Relaxed structures: Sc5Pt4Ga

Films of Sc5Pt4Ga with (110) faces were cut to different thicknesses. Each has the bulk's composition, and bare surfaces. The in-plane lattice was held at the bulk's, and all atoms relaxed.

Sc5Pt4Ga (P4/mmm), relaxed in PBEsol:
{"group": "P4/mmm", "cell": {"a": 3.283, "c": 16.246}, "sites": [["Ga", "1d", 0.5, 0.5, 0.5], ["Pt", "2h", 0.5, 0.5, 0.0999], ["Pt", "2h", 0.5, 0.5, 0.3005], ["Sc", "1a", 0, 0, 0], ["Sc", "2g", 0, 0, 0.1987], ["Sc", "2g", 0, 0, 0.3953]]}

The (110) surface of Sc5Pt4Ga (P4/mmm), 4.6 Å film, relaxed in r2SCAN:
20
Lattice="16.4226 0 0 0 4.6739 0 0 0 15.3216" pbc="T T F"
Ga 8.211 0 6.251
Sc 0 2.337 6.502
Sc 3.294 2.337 6.509
Sc 6.564 2.337 6.467
Sc 9.858 2.337 6.467
Sc 13.128 2.337 6.509
Pt 1.659 0 6.728
Pt 5.007 0 6.722
Pt 11.416 0 6.722
Pt 14.764 0 6.728
Pt 1.659 2.337 8.594
Pt 5.007 2.337 8.599
Pt 11.416 2.337 8.599
Pt 14.764 2.337 8.594
Sc 0 0 8.82
Sc 3.294 0 8.812
Sc 13.128 0 8.812
Sc 6.564 0 8.855
Sc 9.858 0 8.855
Ga 8.211 2.337 9.071

The (110) surface of Sc5Pt4Ga (P4/mmm), 4.6 Å film, relaxed in PBEsol:
20
Lattice="16.2221 0 0 0 4.6463 0 0 0 15.3216" pbc="T T F"
Ga 8.111 0 6.358
Sc 0 2.323 6.486
Sc 3.235 2.323 6.496
Sc 6.446 2.323 6.462
Sc 9.776 2.323 6.462
Sc 12.987 2.323 6.496
Pt 1.626 0 6.737
Pt 4.919 0 6.733
Pt 11.303 0 6.733
Pt 14.596 0 6.737
Pt 1.626 2.323 8.584
Pt 4.919 2.323 8.589
Pt 11.303 2.323 8.589
Pt 14.596 2.323 8.584
Sc 0 0 8.836
Sc 3.235 0 8.825
Sc 12.987 0 8.825
Sc 6.446 0 8.859
Sc 9.776 0 8.859
Ga 8.111 2.323 8.964

The (110) surface of Sc5Pt4Ga (P4/mmm), 7.0 Å film, relaxed in r2SCAN:
30
Lattice="16.4226 0 0 0 4.6739 0 0 0 17.6431" pbc="T T F"
Ga 8.211 0 6.311
Sc 6.484 2.337 6.427
Sc 9.939 2.337 6.427
Sc 0 2.337 6.513
Sc 3.259 2.337 6.507
Sc 13.163 2.337 6.507
Pt 1.64 0 6.706
Pt 4.96 0 6.695
Pt 11.462 0 6.695
Pt 14.782 0 6.706
Sc 0 0 8.822
Sc 3.288 0 8.822
Sc 6.524 0 8.822
Sc 9.898 0 8.822
Sc 13.135 0 8.822
Pt 1.658 2.337 8.822
Pt 5 2.337 8.822
Ga 8.211 2.337 8.822
Pt 11.423 2.337 8.822
Pt 14.764 2.337 8.822
Pt 1.64 0 10.937
Pt 4.96 0 10.948
Pt 11.462 0 10.948
Pt 14.782 0 10.937
Sc 0 2.337 11.13
Sc 3.259 2.337 11.136
Sc 13.163 2.337 11.136
Sc 6.484 2.337 11.216
Sc 9.939 2.337 11.216
Ga 8.211 0 11.332

The (110) surface of Sc5Pt4Ga (P4/mmm), 7.0 Å film, relaxed in PBEsol:
30
Lattice="16.2221 0 0 0 4.6463 0 0 0 17.6431" pbc="T T F"
Ga 8.111 0 6.339
Sc 6.406 2.323 6.443
Sc 9.816 2.323 6.443
Sc 0 2.323 6.521
Sc 3.22 2.323 6.514
Sc 13.002 2.323 6.514
Pt 1.62 0 6.716
Pt 4.899 0 6.707
Pt 11.323 0 6.707
Pt 14.602 0 6.716
Sc 0 0 8.822
Sc 3.25 0 8.822
Sc 6.455 0 8.822
Sc 9.767 0 8.822
Sc 12.973 0 8.822
Pt 1.639 2.323 8.822
Pt 4.931 2.323 8.822
Ga 8.111 2.323 8.822
Pt 11.291 2.323 8.822
Pt 14.583 2.323 8.822
Pt 1.62 0 10.927
Pt 4.899 0 10.937
Pt 11.323 0 10.937
Pt 14.602 0 10.927
Sc 0 2.323 11.122
Sc 3.22 2.323 11.129
Sc 13.002 2.323 11.129
Sc 6.406 2.323 11.2
Sc 9.816 2.323 11.2
Ga 8.111 0 11.304

The (110) surface of Sc5Pt4Ga (P4/mmm), 9.3 Å film, relaxed in r2SCAN:
40
Lattice="16.4226 0 0 0 4.6739 0 0 0 19.9647" pbc="T T F"
Ga 8.211 0 6.226
Sc 6.503 2.337 6.405
Sc 9.919 2.337 6.405
Sc 0 2.337 6.538
Sc 3.272 2.337 6.507
Sc 13.151 2.337 6.507
Pt 4.948 0 6.71
Pt 11.474 0 6.71
Pt 1.645 0 6.771
Pt 14.778 0 6.771
Sc 6.551 0 8.796
Sc 9.872 0 8.796
Pt 1.684 2.337 8.798
Pt 5.03 2.337 8.789
Ga 8.211 2.337 8.752
Pt 11.393 2.337 8.789
Pt 14.739 2.337 8.798
Sc 0 0 8.869
Sc 3.318 0 8.852
Sc 13.105 0 8.852
Sc 0 2.337 11.096
Sc 3.318 2.337 11.112
Sc 13.105 2.337 11.112
Pt 1.684 0 11.166
Pt 5.03 0 11.176
Ga 8.211 0 11.212
Pt 11.393 0 11.176
Pt 14.739 0 11.166
Sc 6.551 2.337 11.169
Sc 9.872 2.337 11.169
Pt 1.645 2.337 13.193
Pt 14.778 2.337 13.193
Pt 4.948 2.337 13.255
Pt 11.474 2.337 13.255
Sc 0 0 13.427
Sc 3.272 0 13.457
Sc 13.151 0 13.457
Sc 6.503 0 13.56
Sc 9.919 0 13.56
Ga 8.211 2.337 13.739

The (110) surface of Sc5Pt4Ga (P4/mmm), 9.3 Å film, relaxed in PBEsol:
40
Lattice="16.2221 0 0 0 4.6463 0 0 0 19.9647" pbc="T T F"
Ga 8.111 0 6.28
Sc 6.421 2.323 6.426
Sc 9.801 2.323 6.426
Sc 3.232 2.323 6.519
Sc 12.99 2.323 6.519
Sc 0 2.323 6.553
Pt 4.888 0 6.732
Pt 11.334 0 6.732
Pt 1.625 0 6.792
Pt 14.597 0 6.792
Ga 8.111 2.323 8.75
Sc 6.482 0 8.81
Sc 9.74 0 8.81
Pt 1.667 2.323 8.8
Pt 4.969 2.323 8.79
Pt 11.253 2.323 8.79
Pt 14.555 2.323 8.8
Sc 0 0 8.883
Sc 3.28 0 8.865
Sc 12.942 0 8.865
Sc 0 2.323 11.082
Sc 3.28 2.323 11.1
Sc 12.942 2.323 11.1
Pt 1.667 0 11.164
Pt 4.969 0 11.174
Ga 8.111 0 11.215
Pt 11.253 0 11.174
Pt 14.555 0 11.164
Sc 6.482 2.323 11.155
Sc 9.74 2.323 11.155
Pt 1.625 2.323 13.173
Pt 4.888 2.323 13.233
Pt 11.334 2.323 13.233
Pt 14.597 2.323 13.173
Sc 0 0 13.412
Sc 3.232 0 13.446
Sc 12.99 0 13.446
Sc 6.421 0 13.539
Sc 9.801 0 13.539
Ga 8.111 2.323 13.685
